Relaxed structures: BaZrO3

In BaZrO3, one O atom in 24 was replaced by P or Br. All runs used one cell of 40 atoms, in which the atoms and the lattice relaxed.

BaZrO3 (Pm-3m), relaxed in r2SCAN+D3(BJ)-ATM:
{"group": "Pm-3m", "cell": {"a": 4.197}, "sites": [["Ba", "1a", 0, 0, 0], ["O", "3c", 0, 0.5, 0.5], ["Zr", "1b", 0.5, 0.5, 0.5]]}

P substituting for O in BaZrO3 (Pm-3m), 1 in 24, spin-polarized, relaxed in r2SCAN:
40
Lattice="8.658 0.0004 0 0.0004 8.3874 0.0001 0 0.0001 8.4404" pbc="T T T"
O 4.331 1.481 2.103
Zr 2.438 2.12 2.103
Zr 6.225 2.12 2.103
P 0.002 2.26 2.105
O 2.551 4.171 2.103
O 6.107 4.172 2.103
O 8.657 6.029 2.103
Zr 2.183 6.316 2.103
Zr 6.493 6.314 2.103
O 4.327 6.499 2.104
O 1.933 8.354 2.104
O 6.727 8.352 2.104
O 2.415 2.097 4.234
O 6.247 2.096 4.235
O 2.14 6.272 4.221
O 6.52 6.271 4.221
Ba 0.005 8.369 4.247
Ba 4.333 4.259 4.293
Ba 4.335 8.365 4.287
Ba 0.006 4.307 4.35
O 2.217 0.003 6.322
O 6.445 0.003 6.323
O 0.001 2.057 6.323
Zr 2.213 2.115 6.323
Zr 6.457 2.115 6.323
O 4.331 2.204 6.324
O 2.073 4.218 6.324
O 6.59 4.218 6.324
O 4.33 6.24 6.324
Zr 2.171 6.318 6.324
Zr 6.499 6.318 6.324
O 0.001 6.371 6.324
Ba 0.006 4.306 8.298
O 2.413 2.095 8.413
O 6.249 2.095 8.413
Ba 4.333 4.258 8.353
O 2.141 6.274 8.426
O 6.519 6.273 8.426
Ba 0.005 8.37 8.4
Ba 4.335 8.366 8.358

P substituting for O in BaZrO3 (Pm-3m), 1 in 24, spin-polarized, relaxed in PBEsol:
40
Lattice="8.5782 0.0002 0 0.0002 8.3316 0.0001 0 0.0001 8.3967" pbc="T T T"
O 4.292 1.386 2.092
Zr 2.426 2.101 2.092
Zr 6.158 2.1 2.092
P 0.003 2.266 2.094
O 2.567 4.144 2.092
O 6.015 4.144 2.092
O 0.001 5.946 2.092
Zr 2.157 6.272 2.092
Zr 6.429 6.271 2.093
O 4.291 6.488 2.093
O 1.86 8.302 2.093
O 6.722 8.302 2.093
O 2.409 2.077 4.21
O 6.174 2.077 4.21
O 2.116 6.228 4.197
O 6.466 6.227 4.197
Ba 0.003 8.324 4.214
Ba 4.292 4.232 4.278
Ba 0.004 4.287 4.326
Ba 4.293 8.308 4.281
O 2.232 0.007 6.29
O 6.353 0.007 6.29
O 0.002 2.019 6.29
Zr 2.188 2.106 6.29
Zr 6.398 2.106 6.291
O 4.292 2.243 6.292
O 2.019 4.193 6.291
O 6.567 4.193 6.291
O 4.292 6.173 6.291
Zr 2.143 6.279 6.291
Zr 6.441 6.279 6.291
O 0.003 6.36 6.291
Ba 4.292 4.232 8.303
Ba 0.004 4.286 8.256
Ba 4.293 8.308 8.3
O 2.408 2.076 8.371
O 6.176 2.076 8.371
O 2.116 6.228 8.385
O 6.466 6.228 8.384
Ba 0.003 8.325 8.368

P substituting for O in BaZrO3 (Pm-3m), 1 in 24, spin-polarized, relaxed in r2SCAN+D3(BJ)-ATM:
40
Lattice="8.6343 0 0 0 8.3694 -0.0001 0 -0.0001 8.4261" pbc="T T T"
O 4.32 1.461 2.099
Zr 2.433 2.113 2.1
Zr 6.207 2.113 2.1
P 0.003 2.262 2.099
O 2.553 4.164 2.1
O 6.088 4.163 2.1
O 0.003 6.009 2.1
Zr 2.17 6.3 2.1
Zr 6.47 6.3 2.1
O 4.32 6.492 2.1
O 1.919 8.337 2.099
O 6.722 8.337 2.099
O 2.408 2.091 4.227
O 6.231 2.092 4.227
O 2.136 6.26 4.213
O 6.502 6.26 4.213
Ba 0.004 8.354 4.238
Ba 4.321 4.25 4.288
Ba 0.003 4.296 4.342
Ba 4.32 8.345 4.284
O 2.213 0.003 6.313
O 6.425 0.004 6.313
O 0.003 2.051 6.313
Zr 2.203 2.111 6.313
Zr 6.437 2.11 6.313
O 4.32 2.202 6.313
O 2.065 4.21 6.312
O 6.574 4.209 6.313
O 4.32 6.224 6.313
Zr 2.161 6.304 6.313
Zr 6.48 6.305 6.313
O 0.002 6.36 6.313
Ba 4.321 4.25 8.338
Ba 0.003 4.296 8.283
Ba 4.32 8.344 8.342
O 2.408 2.092 8.399
O 6.231 2.092 8.399
O 2.136 6.259 8.412
O 6.502 6.259 8.412
Ba 0.004 8.354 8.387

Br substituting for O in BaZrO3 (Pm-3m), 1 in 24, spin-polarized, relaxed in r2SCAN:
{"group": "Pmm2", "cell": {"a": 8.44, "b": 8.7, "c": 8.371}, "sites": [["Ba", "2e", 0.26, 0, 0.0071], ["Ba", "2e", 0.2629, 0, 0.4912], ["Ba", "2f", 0.2544, 0.5, 0.4962], ["Ba", "2f", 0.2767, 0.5, 0.0247], ["Br", "1b", 0, 0.5, 0.7966], ["O", "1a", 0, 0, 0.2771], ["O", "1a", 0, 0, 0.6781], ["O", "1b", 0, 0.5, 0.2155], ["O", "1c", 0.5, 0, 0.246], ["O", "1c", 0.5, 0, 0.7596], ["O", "1d", 0.5, 0.5, 0.2618], ["O", "1d", 0.5, 0.5, 0.746], ["O", "2g", 0, 0.2004, 0.9934], ["O", "2g", 0, 0.2802, 0.4969], ["O", "2h", 0.5, 0.2434, 0.5007], ["O", "2h", 0.5, 0.2583, 0.0024], ["O", "4i", 0.2488, 0.2339, 0.7457], ["O", "4i", 0.2503, 0.2514, 0.2477], ["Zr", "2g", 0, 0.2151, 0.7431], ["Zr", "2g", 0, 0.2478, 0.2474], ["Zr", "2h", 0.5, 0.2472, 0.7513], ["Zr", "2h", 0.5, 0.2479, 0.2542]]}

Br substituting for O in BaZrO3 (Pm-3m), 1 in 24, spin-polarized, relaxed in PBEsol:
{"group": "Pmm2", "cell": {"a": 8.397, "b": 8.616, "c": 8.316}, "sites": [["Ba", "2e", 0.2608, 0, 0.008], ["Ba", "2e", 0.265, 0, 0.4907], ["Ba", "2f", 0.2532, 0.5, 0.4987], ["Ba", "2f", 0.2776, 0.5, 0.0268], ["Br", "1b", 0, 0.5, 0.8025], ["O", "1a", 0, 0, 0.28], ["O", "1a", 0, 0, 0.6666], ["O", "1b", 0, 0.5, 0.2103], ["O", "1c", 0.5, 0, 0.2447], ["O", "1c", 0.5, 0, 0.763], ["O", "1d", 0.5, 0.5, 0.2646], ["O", "1d", 0.5, 0.5, 0.7447], ["O", "2g", 0, 0.1966, 0.9924], ["O", "2g", 0, 0.287, 0.4967], ["O", "2h", 0.5, 0.241, 0.5014], ["O", "2h", 0.5, 0.2603, 0.0028], ["O", "4i", 0.2485, 0.2332, 0.7445], ["O", "4i", 0.2502, 0.2515, 0.2472], ["Zr", "2g", 0, 0.2142, 0.742], ["Zr", "2g", 0, 0.2481, 0.2474], ["Zr", "2h", 0.5, 0.2475, 0.752], ["Zr", "2h", 0.5, 0.2484, 0.2549]]}

Br substituting for O in BaZrO3 (Pm-3m), 1 in 24, spin-polarized, relaxed in r2SCAN+D3(BJ)-ATM:
{"group": "Pmm2", "cell": {"a": 8.426, "b": 8.677, "c": 8.353}, "sites": [["Ba", "2e", 0.2601, 0, 0.007], ["Ba", "2e", 0.2631, 0, 0.4909], ["Ba", "2f", 0.2541, 0.5, 0.4965], ["Ba", "2f", 0.2769, 0.5, 0.0245], ["Br", "1b", 0, 0.5, 0.7975], ["O", "1a", 0, 0, 0.2777], ["O", "1a", 0, 0, 0.6763], ["O", "1b", 0, 0.5, 0.2145], ["O", "1c", 0.5, 0, 0.2459], ["O", "1c", 0.5, 0, 0.7599], ["O", "1d", 0.5, 0.5, 0.2623], ["O", "1d", 0.5, 0.5, 0.746], ["O", "2g", 0, 0.1999, 0.9934], ["O", "2g", 0, 0.2814, 0.497], ["O", "2h", 0.5, 0.2432, 0.5008], ["O", "2h", 0.5, 0.2585, 0.0025], ["O", "4i", 0.2488, 0.234, 0.7458], ["O", "4i", 0.2503, 0.2513, 0.2478], ["Zr", "2g", 0, 0.215, 0.7428], ["Zr", "2g", 0, 0.248, 0.2472], ["Zr", "2h", 0.5, 0.2473, 0.7513], ["Zr", "2h", 0.5, 0.248, 0.2542]]}
